Relaxed structures: Ge2AsP

In Ge2AsP, every Ge atom was replaced by Si, Sn or Pb. Each began in the structure of Ge2AsP, and the atoms and the lattice relaxed within its symmetry.

Ge2AsP (Amm2), relaxed in r2SCAN (VASP):
{"group": "Amm2", "cell": {"a": 15.275, "b": 5.126, "c": 5.868}, "sites": [["As", "2a", 0, 0, 0.0877], ["As", "4c", 0.1704, 0, 0.5871], ["Ge", "2a", 0, 0, 0.5081], ["Ge", "2b", 0.5, 0, 0.9915], ["Ge", "4c", 0.1736, 0, 0.0087], ["Ge", "4c", 0.3397, 0, 0.4904], ["P", "2b", 0.5, 0, 0.5799], ["P", "4c", 0.3373, 0, 0.0808]]}

Ge2AsP (Amm2), relaxed in PBEsol (VASP):
{"group": "Amm2", "cell": {"a": 15.25, "b": 5.109, "c": 5.779}, "sites": [["As", "2b", 0.5, 0, 0.0825], ["As", "4c", 0.3297, 0, 0.5835], ["Ge", "2a", 0, 0, 0.9952], ["Ge", "2b", 0.5, 0, 0.5107], ["Ge", "4c", 0.1604, 0, 0.4934], ["Ge", "4c", 0.3263, 0, 0.0128], ["P", "2a", 0, 0, 0.5779], ["P", "4c", 0.1625, 0, 0.0776]]}

Si2AsP (Amm2), relaxed in PBEsol (VASP):
{"group": "Amm2", "cell": {"a": 14.787, "b": 4.932, "c": 5.563}, "sites": [["As", "2b", 0.5, 0, 0.0811], ["As", "4c", 0.3292, 0, 0.582], ["P", "2a", 0, 0, 0.5783], ["P", "4c", 0.162, 0, 0.0771], ["Si", "2a", 0, 0, 0.9966], ["Si", "2b", 0.5, 0, 0.5116], ["Si", "4c", 0.1593, 0, 0.4942], ["Si", "4c", 0.3252, 0, 0.0134]]}

Sn2AsP (Amm2), relaxed in PBEsol (VASP):
{"group": "Amm2", "cell": {"a": 16.485, "b": 5.508, "c": 6.083}, "sites": [["As", "2a", 0, 0, 0.072], ["As", "4c", 0.17, 0, 0.5748], ["P", "2b", 0.5, 0, 0.5739], ["P", "4c", 0.3371, 0, 0.072], ["Sn", "2a", 0, 0, 0.5145], ["Sn", "2b", 0.5, 0, 0.0055], ["Sn", "4c", 0.1725, 0, 0.0185], ["Sn", "4c", 0.3386, 0, 0.5023]]}

Pb2AsP (Amm2), relaxed in PBEsol (VASP):
{"group": "Amm2", "cell": {"a": 16.867, "b": 5.698, "c": 6.393}, "sites": [["As", "2a", 0, 0, 0.0759], ["As", "4c", 0.1696, 0, 0.5781], ["P", "2b", 0.5, 0, 0.5741], ["P", "4c", 0.3365, 0, 0.0726], ["Pb", "2a", 0, 0, 0.514], ["Pb", "2b", 0.5, 0, 0.0022], ["Pb", "4c", 0.1719, 0, 0.0177], ["Pb", "4c", 0.3381, 0, 0.4991]]}

Si2AsP (Amm2), held on the lattice of Ge2AsP, relaxed in r2SCAN (VASP):
{"group": "Amm2", "cell": {"a": 15.276, "b": 5.126, "c": 5.868}, "sites": [["As", "2b", 0.5, 0, 0.0922], ["As", "4c", 0.3285, 0, 0.5898], ["P", "2a", 0, 0, 0.5817], ["P", "4c", 0.1614, 0, 0.0834], ["Si", "2a", 0, 0, 0.988], ["Si", "2b", 0.5, 0, 0.5066], ["Si", "4c", 0.1585, 0, 0.487], ["Si", "4c", 0.3241, 0, 0.006]]}

Si2AsP (Amm2), held on the lattice of Ge2AsP, relaxed in PBEsol (VASP):
{"group": "Amm2", "cell": {"a": 15.25, "b": 5.108, "c": 5.779}, "sites": [["As", "2b", 0.5, 0, 0.0868], ["As", "4c", 0.3286, 0, 0.586], ["P", "2a", 0, 0, 0.5801], ["P", "4c", 0.1614, 0, 0.0805], ["Si", "2a", 0, 0, 0.9919], ["Si", "2b", 0.5, 0, 0.5091], ["Si", "4c", 0.1586, 0, 0.4903], ["Si", "4c", 0.3242, 0, 0.0098]]}
